Relaxed structures: SrRhPdP2

In SrRhPdP2, one Pd atom in 5 was replaced by Li, Zn or In. All runs used one cell of 25 atoms, in which the atoms and the lattice relaxed.

SrRhPdP2 (I-4m2), relaxed in PBEsol:
{"group": "I-4m2", "cell": {"a": 4.127, "c": 9.754}, "sites": [["P", "4e", 0, 0, 0.3838], ["Pd", "2d", 0, 0.5, 0.75], ["Rh", "2c", 0, 0.5, 0.25], ["Sr", "2a", 0, 0, 0]]}

Li substituting for Pd in SrRhPdP2 (I-4m2), 1 in 5, relaxed in r2SCAN:
{"group": "I-4", "cell": {"a": 9.313, "c": 9.825}, "sites": [["Li", "2d", 0, 0.5, 0.75], ["P", "4e", 0, 0, 0.3828], ["P", "8g", 0.0992, 0.3002, 0.8851], ["P", "8g", 0.0999, 0.2991, 0.1182], ["Pd", "8g", 0.1015, 0.8001, 0.2509], ["Rh", "2c", 0, 0.5, 0.25], ["Rh", "8g", 0.1025, 0.8027, 0.7486], ["Sr", "2a", 0, 0, 0], ["Sr", "8g", 0.0995, 0.3023, 0.5014]]}

Li substituting for Pd in SrRhPdP2 (I-4m2), 1 in 5, relaxed in PBEsol:
{"group": "I-4", "cell": {"a": 9.208, "c": 9.777}, "sites": [["Li", "2d", 0, 0.5, 0.75], ["P", "4e", 0, 0, 0.3828], ["P", "8g", 0.099, 0.3004, 0.884], ["P", "8g", 0.0999, 0.2988, 0.1177], ["Pd", "8g", 0.1012, 0.7996, 0.2509], ["Rh", "2c", 0, 0.5, 0.25], ["Rh", "8g", 0.1014, 0.8019, 0.7488], ["Sr", "2a", 0, 0, 0], ["Sr", "8g", 0.0995, 0.3023, 0.5014]]}

Zn substituting for Pd in SrRhPdP2 (I-4m2), 1 in 5, relaxed in r2SCAN:
{"group": "I-4", "cell": {"a": 9.36, "c": 9.815}, "sites": [["P", "4e", 0, 0, 0.3815], ["P", "8g", 0.0978, 0.3022, 0.1209], ["P", "8g", 0.0988, 0.3024, 0.8822], ["Pd", "8g", 0.1039, 0.8029, 0.2524], ["Rh", "2c", 0, 0.5, 0.25], ["Rh", "8g", 0.1074, 0.8075, 0.7482], ["Sr", "2a", 0, 0, 0], ["Sr", "8g", 0.1001, 0.3015, 0.501], ["Zn", "2d", 0, 0.5, 0.75]]}

Zn substituting for Pd in SrRhPdP2 (I-4m2), 1 in 5, relaxed in PBEsol:
{"group": "I-4", "cell": {"a": 9.247, "c": 9.769}, "sites": [["P", "4e", 0, 0, 0.3822], ["P", "8g", 0.0982, 0.301, 0.1199], ["P", "8g", 0.0989, 0.3014, 0.8823], ["Pd", "8g", 0.1029, 0.8012, 0.2521], ["Rh", "2c", 0, 0.5, 0.25], ["Rh", "8g", 0.1043, 0.8048, 0.7489], ["Sr", "2a", 0, 0, 0], ["Sr", "8g", 0.0999, 0.3015, 0.5008], ["Zn", "2d", 0, 0.5, 0.75]]}

In substituting for Pd in SrRhPdP2 (I-4m2), 1 in 5, relaxed in r2SCAN:
{"group": "I-4", "cell": {"a": 9.428, "c": 9.948}, "sites": [["In", "2d", 0, 0.5, 0.75], ["P", "4e", 0, 0, 0.381], ["P", "8g", 0.0993, 0.3025, 0.1288], ["P", "8g", 0.1057, 0.2953, 0.893], ["Pd", "8g", 0.1053, 0.8076, 0.2521], ["Rh", "2c", 0, 0.5, 0.25], ["Rh", "8g", 0.1128, 0.81, 0.7418], ["Sr", "2a", 0, 0, 0], ["Sr", "8g", 0.0997, 0.3011, 0.4981]]}

In substituting for Pd in SrRhPdP2 (I-4m2), 1 in 5, relaxed in PBEsol:
{"group": "I-4", "cell": {"a": 9.304, "c": 9.881}, "sites": [["In", "2d", 0, 0.5, 0.75], ["P", "4e", 0, 0, 0.3818], ["P", "8g", 0.099, 0.3002, 0.1265], ["P", "8g", 0.1036, 0.2923, 0.8922], ["Pd", "8g", 0.1039, 0.8043, 0.2529], ["Rh", "2c", 0, 0.5, 0.25], ["Rh", "8g", 0.1054, 0.8052, 0.7462], ["Sr", "2a", 0, 0, 0], ["Sr", "8g", 0.0996, 0.3004, 0.497]]}
